Relaxed structures: NaGdCoWO6

In NaGdCoWO6, one Co atom in 4 was replaced by Li or Cu. All runs used one cell of 40 atoms, in which the atoms and the lattice relaxed.

NaGdCoWO6 (P21), spin-polarized, relaxed in PBEsol:
{"group": "P2_1", "cell": {"a": 5.34, "b": 5.484, "c": 7.722, "beta": 90.28}, "sites": [["Co", "2a", 0.2478, 0.0439, 0.7536], ["Gd", "2a", 0.2635, 0.5992, 0.5008], ["Na", "2a", 0.2481, 0.5079, 0.0019], ["O", "2a", 0.0506, 0.7298, 0.779], ["O", "2a", 0.0639, 0.7433, 0.2191], ["O", "2a", 0.1551, 0.0132, 0.4956], ["O", "2a", 0.3207, 0.0623, 0.0048], ["O", "2a", 0.4459, 0.3185, 0.3081], ["O", "2a", 0.468, 0.3388, 0.6925], ["W", "2a", 0.2398, 0.0406, 0.2344]]}

NaGdCoWO6 (P21), spin-polarized, relaxed in r2SCAN:
{"group": "P2_1", "cell": {"a": 5.374, "b": 5.526, "c": 7.786, "beta": 90.3}, "sites": [["Co", "2a", 0.2501, 0.0442, 0.7514], ["Gd", "2a", 0.2636, 0.5994, 0.5004], ["Na", "2a", 0.245, 0.5028, 0.0009], ["O", "2a", 0.047, 0.7261, 0.7806], ["O", "2a", 0.0701, 0.7463, 0.2139], ["O", "2a", 0.1518, 0.0106, 0.4945], ["O", "2a", 0.3297, 0.0695, 0.0088], ["O", "2a", 0.4428, 0.3162, 0.3103], ["O", "2a", 0.4692, 0.3417, 0.6917], ["W", "2a", 0.2409, 0.0405, 0.2323]]}

NaGdCoWO6 (P21), spin-polarized, relaxed in HSE06:
{"group": "P2_1", "cell": {"a": 5.388, "b": 5.541, "c": 7.81, "beta": 90.35}, "sites": [["Co", "2a", 0.2502, 0.0452, 0.7511], ["Gd", "2a", 0.2638, 0.6, 0.5003], ["Na", "2a", 0.2466, 0.5061, 0.0015], ["O", "2a", 0.0454, 0.7233, 0.779], ["O", "2a", 0.073, 0.7474, 0.2152], ["O", "2a", 0.1504, 0.0086, 0.4939], ["O", "2a", 0.3282, 0.0697, 0.0124], ["O", "2a", 0.4413, 0.3137, 0.312], ["O", "2a", 0.4715, 0.3432, 0.6902], ["W", "2a", 0.2402, 0.0404, 0.234]]}

Li substituting for Co in NaGdCoWO6 (P21), 1 in 4, spin-polarized, relaxed in PBEsol:
40
Lattice="-5.3384 5.4728 0.0014 -5.3447 -5.4789 0.0048 5.3074 0.0007 7.7384" pbc="T T T"
O -3.643 -2.397 0.019
Na -4.024 0.079 0.007
O -3.592 3.099 0.114
O -5.027 -4.149 1.649
O -5.628 -1.462 1.675
O -0.274 -1.486 1.743
O -5.004 1.33 1.728
W -4.091 -2.517 1.814
W -4.051 2.963 1.837
Co -6.676 0.241 1.944
Co -1.326 0.245 1.926
O -2.507 -3.642 2.338
O -2.958 -0.99 2.338
O -2.509 1.84 2.417
O -2.961 4.473 2.438
O -4.51 -2.652 3.759
Gd -1.455 -2.197 3.878
O -6.171 0.037 3.895
O -0.843 0.092 3.877
Gd -3.947 0.518 3.898
Gd 1.39 0.573 3.918
O -4.533 2.798 3.892
Gd -1.387 3.265 3.915
O -2.364 -3.778 5.304
O -2.82 -0.866 5.312
O 2.443 -0.874 5.384
O -2.416 1.753 5.387
Li -4.047 -2.466 5.847
Co 1.291 -2.486 5.836
W -1.314 -5.255 5.949
W -1.316 0.219 5.937
O -0.389 -1.433 6.037
O 0.235 1.206 5.972
O -0.426 4.066 6.014
O -5.087 1.232 6.054
Na -1.38 -2.689 7.702
Na -4.043 -0.006 7.731
O -1.749 0.337 7.707
O 3.579 0.365 7.712
Na -1.343 2.791 7.721

Li substituting for Co in NaGdCoWO6 (P21), 1 in 4, spin-polarized, relaxed in r2SCAN:
40
Lattice="-5.3701 5.5161 0.0004 -5.3696 -5.5156 0.0025 5.3378 -0.0017 7.7556" pbc="T T T"
O -3.616 -2.4 0.022
O -3.591 3.139 0.114
O -5.02 -4.166 1.63
O -5.638 -1.492 1.647
O -5.004 1.355 1.706
O -5.629 3.996 1.728
W -4.112 -2.537 1.797
W -4.067 2.989 1.822
Co -6.719 0.249 1.947
Co -1.348 0.244 1.935
O -2.983 -1.007 2.343
O -2.523 -3.651 2.354
O -2.526 1.876 2.421
O -2.995 4.499 2.453
O -4.535 -2.664 3.755
Gd -1.468 -2.212 3.883
O -6.205 0.037 3.904
O -0.841 0.093 3.875
Gd -3.974 0.515 3.893
Gd 1.404 0.587 3.934
O -4.573 2.807 3.913
Gd -1.394 3.286 3.926
O -2.36 -3.809 5.331
O -2.826 -0.86 5.329
O 2.463 -0.871 5.41
O -2.429 1.757 5.392
Co 1.308 -2.506 5.834
Li -4.073 -2.467 5.867
W -1.317 -5.293 5.977
W -1.329 0.224 5.959
O 0.209 1.226 5.995
O -0.391 -1.413 6.069
O -5.127 1.231 6.086
O -0.434 4.114 6.052
Na -1.377 -2.73 7.702
Na -4.069 -0.014 7.746
Na 1.281 0.053 7.743
O -1.78 0.362 7.712
O 3.578 0.373 7.728
Na -1.331 2.79 7.746

Li substituting for Co in NaGdCoWO6 (P21), 1 in 4, spin-polarized, relaxed in HSE06:
40
Lattice="-5.4013 5.5446 0.0056 -5.3894 -5.533 0.0207 5.3463 -0.0164 7.7432" pbc="T T T"
Na -4.071 0.086 0.029
Na -6.733 2.827 0.02
O -3.628 3.156 0.125
O -5.01 -4.184 1.622
O -5.657 -1.531 1.657
W -4.144 -2.56 1.806
O -5.002 1.383 1.77
W -4.072 3.004 1.821
O -5.635 3.984 1.8
Co -1.361 0.242 1.927
Co -6.751 0.258 1.963
O -3.029 -1.031 2.345
O -2.555 -3.637 2.353
O -2.571 1.904 2.459
O -3.033 4.492 2.48
O -4.574 -2.695 3.747
Gd -1.498 -2.212 3.879
O -6.217 0.008 3.939
O -0.85 0.086 3.91
Gd -3.989 0.506 3.894
Gd 1.398 0.581 3.91
Gd -1.406 3.303 3.925
O -4.599 2.814 4.028
O -2.365 -3.86 5.299
O -2.833 -0.867 5.327
O 2.454 -0.9 5.385
O -2.456 1.764 5.401
Co 1.297 -2.495 5.82
Li -4.13 -2.468 5.866
W -1.33 0.23 5.936
W -1.315 -5.316 5.967
O 0.197 1.223 5.988
O -0.399 -1.42 6.078
O -5.171 1.23 6.1
O -0.477 4.129 6.06
Na -1.412 -2.734 7.684
O 1.677 -2.427 7.734
Na -4.07 0.002 7.736
O -1.784 0.36 7.676
O 3.565 0.38 7.669

Cu substituting for Co in NaGdCoWO6 (P21), 1 in 4, spin-polarized, relaxed in PBEsol:
40
Lattice="-5.351 5.4927 0.0059 -5.3518 -5.4935 -0.005 5.3208 0.0079 7.727" pbc="T T T"
O -3.654 -2.406 0.024
Na -9.36 0.046 0.03
Na -4.021 0.052 0.023
Na -6.695 2.78 0.012
O -3.58 3.128 0.083
O -5.034 -4.144 1.668
O -5.625 -1.459 1.687
O -0.272 -1.481 1.716
O -5.012 1.354 1.697
W -4.086 -2.514 1.811
W -4.07 2.981 1.822
Co -6.684 0.24 1.925
Co -1.327 0.259 1.914
O -2.515 -3.634 2.345
O -2.969 -0.99 2.352
O -2.517 1.863 2.393
O -2.975 4.5 2.413
O -4.548 -2.67 3.788
Gd -1.432 -2.191 3.852
O -6.173 0.049 3.892
O -0.843 0.085 3.882
Gd -3.951 0.546 3.874
Gd 1.393 0.563 3.892
O -4.534 2.817 3.856
Gd -1.427 3.296 3.887
O -2.367 -3.777 5.285
O -2.841 -0.867 5.305
O 2.457 -0.874 5.357
O -2.404 1.753 5.367
Cu -4.052 -2.455 5.836
Co 1.295 -2.491 5.82
W -1.308 -5.263 5.92
W -1.307 0.225 5.919
O -0.396 -1.437 6.019
O -5.085 1.229 6.028
O 0.271 1.193 5.997
O -0.46 4.055 6.037
Na -1.351 -2.698 7.713
O -1.745 0.346 7.689
O 3.593 0.38 7.692

Cu substituting for Co in NaGdCoWO6 (P21), 1 in 4, spin-polarized, relaxed in HSE06:
40
Lattice="-5.4544 5.5927 0.0142 -5.3827 -5.5229 0.0055 5.374 -0.0286 7.7304" pbc="T T T"
Na -6.796 2.836 0.017
O -3.706 3.193 0.041
O -3.636 -2.367 0.098
Na -9.486 0.119 0.063
O -5.004 -4.139 1.721
O -5.649 -1.518 1.74
O -5.044 1.406 1.655
O -5.689 4.051 1.719
W -4.102 -2.512 1.825
W -4.153 3.033 1.802
Co -6.78 0.298 1.945
Co -1.366 0.276 1.934
O -2.551 -3.62 2.393
O -3.025 -1.008 2.416
O -2.594 1.944 2.378
O -3.071 4.545 2.394
O -4.645 2.846 3.82
O -4.582 -2.678 3.908
Gd -1.428 -2.21 3.869
O -6.231 0.066 3.914
O -0.838 0.059 3.916
Gd -4.01 0.577 3.883
Gd 1.414 0.557 3.879
Gd -1.469 3.353 3.884
O -2.337 -3.844 5.281
O -2.888 -0.868 5.343
O 2.502 -0.883 5.328
O -2.423 1.74 5.332
Co 1.333 -2.527 5.796
Cu -4.102 -2.447 5.822
W -1.296 -5.317 5.935
W -1.324 0.237 5.928
O -5.183 1.246 6.049
O 0.217 1.238 6.036
O -0.433 -1.4 6.07
O -0.563 4.14 6.079
Na -1.404 -2.711 7.739
Na 1.312 0.045 7.732
O -1.818 0.391 7.658
O 3.6 0.398 7.658
